Computed properties of Mg3HgSe4 (Cmmm)

This crystal was built from Mg3ZnSe4 (Cmmm; itself made from Mg3ZnO4 by substitution) by replacing Zn by Hg.

The geometry is from HSE06 (VASP, 450 eV cutoff) under symmetry constraints. Single-point runs followed with mBJ (VASP). Values from r2SCAN (VASP) and the machine-learned potential SevenNet-0 follow a separate relaxation.

Computing times, on virtual CPUs of a shared AMD EPYC server
Method | k-points | One run
HSE06 (VASP) | 3×3×4 | 4.9 min on 4 CPUs
r2SCAN (VASP) | 4×4×7 | 4.4 min on 1 CPU
mBJ (VASP) | 4×4×7 | 3.3 min on 1 CPU
TPSSh (VASP) | 2×2×4 | 6 min on 1 CPU
SevenNet-0 | n/a | under 1 s on 1 CPU
One run is the wall time to compute the 8-atom cell from scratch, at fixed geometry with those k-points, plus any analysis of its bands, orbitals and charges, which differs between methods. Semilocal runs correct the energies, forces and stresses of HSE06 (VASP) for a coarse k-mesh, and a single run's time leaves them out.

Spin-orbit coupling is left out of the properties listed below, though the crystal holds Hg. The HSE06 k-mesh is coarse, which can put its gap about 0.05 eV off.

{"space_group": "Cmmm (No. 65)", "abc_angstrom": [7.8, 11.174, 3.922], "angles": [90, 90, 90], "sites": [["Mg", "2b", 0, 0.5, 0], ["Mg", "4f", 0.25, 0.25, 0.5], ["Hg", "2a", 0, 0, 0], ["Se", "4i", 0, 0.2605, 0], ["Se", "4h", 0.2541, 0, 0.5]]}

Mg has 6 Se at 2.68 to 2.79 Å; Hg has 6 Se at 2.79 to 2.91 Å.

Property | Method and value
Band gap (eV) | HSE06 gives 0.45, r2SCAN gives 0.14, mBJ gives 0.43
Formation energy (eV/atom) | HSE06 gives −1.032, r2SCAN gives −1.068, SevenNet-0 gives −0.889
Volume per atom (Å³) | HSE06 gives 21.37, r2SCAN gives 21.51, SevenNet-0 gives 22.01
Bulk modulus (GPa) | SevenNet-0 gives 61
Harmonic-mean electron mass (m_e) | mBJ gives 0.297
Highest TO phonon at Γ (cm⁻¹) | r2SCAN gives 298, SevenNet-0 gives 254

At 0 K, PBEsol in the program VASP finds a vibration that is very soft or unstable.